Relaxed structures: BeO

In BeO, every Be atom was replaced by Mg or Zn. Each began in the structure of BeO, and the atoms and the lattice relaxed within its symmetry.

BeO (I4/m), relaxed in optB88-vdW (VASP):
{"group": "I4/m", "cell": {"a": 6.828, "c": 2.78}, "sites": [["Be", "8h", 0.1283, 0.2953, 0], ["O", "8h", 0.1037, 0.7179, 0]]}

BeO (I4/m), relaxed in MS-B86bl (VASP):
{"group": "I4/m", "cell": {"a": 6.853, "c": 2.79}, "sites": [["Be", "8h", 0.1288, 0.296, 0], ["O", "8h", 0.1038, 0.7179, 0]]}

BeO (I4/m), relaxed in r2SCAN+D3(BJ) (our DFT code):
{"group": "I4/m", "cell": {"a": 6.763, "c": 2.753}, "sites": [["Be", "8h", 0.1294, 0.2959, 0], ["O", "8h", 0.1032, 0.7183, 0]]}

BeO (I4/m), relaxed in B3LYP (our DFT code):
{"group": "I4/m", "cell": {"a": 6.805, "c": 2.774}, "sites": [["Be", "8h", 0.1287, 0.2955, 0], ["O", "8h", 0.104, 0.7176, 0]]}

BeO (I4/m), relaxed in HSE06 (our DFT code):
{"group": "I4/m", "cell": {"a": 6.776, "c": 2.758}, "sites": [["Be", "8h", 0.1292, 0.2959, 0], ["O", "8h", 0.1037, 0.7179, 0]]}

MgO (I4/m), relaxed in r2SCAN (our DFT code):
{"group": "I4/m", "cell": {"a": 8.096, "c": 3.43}, "sites": [["Mg", "8h", 0.123, 0.2968, 0], ["O", "8h", 0.1149, 0.7088, 0]]}

MgO (I4/m), relaxed in r2SCAN+D3(BJ) (our DFT code):
{"group": "I4/m", "cell": {"a": 8.066, "c": 3.419}, "sites": [["Mg", "8h", 0.123, 0.2968, 0], ["O", "8h", 0.1148, 0.7089, 0]]}

MgO (I4/m), relaxed in B3LYP (our DFT code):
{"group": "I4/m", "cell": {"a": 8.133, "c": 3.432}, "sites": [["Mg", "8h", 0.123, 0.2963, 0], ["O", "8h", 0.1145, 0.7093, 0]]}

MgO (I4/m), relaxed in HSE06 (our DFT code):
{"group": "I4/m", "cell": {"a": 8.097, "c": 3.428}, "sites": [["Mg", "8h", 0.1231, 0.2969, 0], ["O", "8h", 0.1148, 0.709, 0]]}

ZnO (I4/m), relaxed in optB88-vdW (VASP):
{"group": "I4/m", "cell": {"a": 8.301, "c": 3.36}, "sites": [["O", "8h", 0.1168, 0.7118, 0], ["Zn", "8h", 0.1136, 0.2884, 0]]}

ZnO (I4/m), relaxed in MS-B86bl (VASP):
{"group": "I4/m", "cell": {"a": 8.29, "c": 3.391}, "sites": [["O", "8h", 0.1157, 0.7122, 0], ["Zn", "8h", 0.1158, 0.2935, 0]]}

ZnO (I4/m), relaxed in r2SCAN+D3(BJ) (our DFT code):
{"group": "I4/m", "cell": {"a": 8.179, "c": 3.322}, "sites": [["O", "8h", 0.1154, 0.7124, 0], ["Zn", "8h", 0.1156, 0.2907, 0]]}

ZnO (I4/m), relaxed in B3LYP (our DFT code):
{"group": "I4/m", "cell": {"a": 8.284, "c": 3.389}, "sites": [["O", "8h", 0.1158, 0.7112, 0], ["Zn", "8h", 0.1158, 0.2906, 0]]}

ZnO (I4/m), relaxed in HSE06 (our DFT code):
{"group": "I4/m", "cell": {"a": 8.213, "c": 3.363}, "sites": [["O", "8h", 0.1153, 0.7115, 0], ["Zn", "8h", 0.1169, 0.2918, 0]]}
